Be2Si2Bi3Sb (C2)

Be2Si2Bi3Sb was built from Be2Si2P3As (C2) by replacing As by Sb, then replacing P by Bi.

Structure relaxed by r2SCAN in our DFT code. Also run on that structure: the hybrid HSE06 (VASP). Relaxed separately: PBEsol (VASP) and the machine-learned potential PET-OMAD-S.

Computing times, on virtual CPUs of a shared AMD EPYC server
Method | k-points | One run
r2SCAN (our DFT code) | 5×5×5 | 1.7 min on 1 CPU
PBEsol (VASP) | 5×5×5 | not given
r2SCAN+D3(BJ) (GPAW) | 5×5×5 | not given
HSE06 (VASP) | 4×4×4 | not given
PET-OMAD-S | n/a | under 1 s on 1 CPU
One run is the wall time to compute the 8-atom cell from scratch, at fixed geometry with those k-points, plus any analysis of its bands, orbitals and charges, which differs between methods. Semilocal runs correct the energies, forces and stresses of HSE06 (VASP) for a coarse k-mesh, and a single run's time leaves them out.

Spin-orbit coupling is left out of the properties listed below, though the crystal holds Bi and Sb. The HSE06 k-mesh is coarse, which can put its gap about 0.05 eV off.

The crystal is monoclinic (C2). Its primitive cell in extended XYZ format, in Å:
8
Lattice="6.6816 -2.9849 0.0106 6.6816 2.9849 0.0106 -2.6625 0 5.3186" pbc="T T T"
Be -0.725 -0.076 4.688
Be 11.426 -0.076 0.652
Si 7.353 -0.008 1.985
Si 3.347 -0.008 3.355
Bi 5.35 -1.673 2.67
Bi 2.749 1.463 1.189
Bi 7.952 1.463 4.15
Sb 6.682 1.559 0.011

At 0 K, r2SCAN finds no imaginary vibration at the zone centre. In r2SCAN it is unstable against its elements.

Band gap (eV): r2SCAN gives 0.44, HSE06 gives 0.70, PBEsol gives 0.19
Formation energy (eV/atom): r2SCAN gives 0.227, PBEsol gives 0.270, PET-OMAD-S gives 0.266
Volume per atom (Å³): r2SCAN gives 26.54, PBEsol gives 26.10, PET-OMAD-S gives 26.03
Bulk modulus (GPa): PET-OMAD-S gives 51
Harmonic-mean electron mass (m_e): r2SCAN gives 0.160, HSE06 gives 0.159
Harmonic-mean hole mass (m_e): r2SCAN gives 0.15, HSE06 gives 0.18
Shear modulus (GPa): PET-OMAD-S gives 29

In r2SCAN the gap is indirect; the valence edge is mainly Bi p; the conduction edge is mainly Bi p and Si s. The hybrid RS-DDH in the program VASP has no result, as it needs a permittivity, and no sound one was reached.